Computed properties of Fe7Co5Ni2 (Cmmm)

The starting structure is that of CoFe (Pm-3m), with 2/7 of the Co replaced by Ni in one ordered arrangement.

The geometry is from PBE (420 eV cutoff) under symmetry constraints. Values from the machine-learned potential PET-OMat-S follow a separate relaxation.

Computing times, on virtual CPUs of a shared Intel Xeon (Granite Rapids) server
Method | k-points | One run
PBE | 12×8×8 | 1.9 min on 16 CPUs
PET-OMat-S | n/a | under 1 s on 1 CPU
One run is the wall time to compute the 14-atom cell from scratch, at fixed geometry with those k-points, plus any analysis of its bands, orbitals and charges, which differs between methods.

A machine-learned potential finds that this structure, once disturbed, distorts and gains at least 14 meV per atom. The density of states is a broadened average over interpolated bands, and can be 20% or more from the value at the Fermi level itself. The spins were started parallel, and another order may lie lower. The k-mesh alone can make changes of about 3% in the density of states, so its trend here is hardly resolved.

The crystal is orthorhombic (Cmmm). Its primitive cell in extended XYZ format, in Å:
14
Lattice="0 -2.8618 0 -4.0166 0 0 -2.0083 0 -14.05" pbc="T T T"
Fe -4.017 0 -6.042
Fe -2.008 0 -8.008
Fe -4.017 0 -10.061
Fe -2.008 0 -12.037
Fe -2.008 0 0
Fe -4.017 0 -2.013
Fe -2.008 0 -3.989
Co -2.008 -1.431 -10.012
Co -4.017 -1.431 -12.045
Co 0 -1.431 0
Co -2.008 -1.431 -2.005
Co -4.017 -1.431 -4.038
Ni -4.017 -1.431 -8.069
Ni -2.008 -1.431 -5.981

At 0 K, PET-OMat-S finds it unstable, with imaginary vibration at the zone centre (down to 83i cm⁻¹).

Formation energy (eV/atom): PBE gives −0.020, PET-OMat-S gives −0.015
Spin moment per atom (μB): PBE gives 2.11
Volume per atom (Å³): PBE gives 11.54, PET-OMat-S gives 11.47
Density of states within 0.4 eV of E_F (states/eV per atom): PBE gives 0.95

It has no band gap in PBE, and the states at the Fermi level are mainly Fe d and Ni d.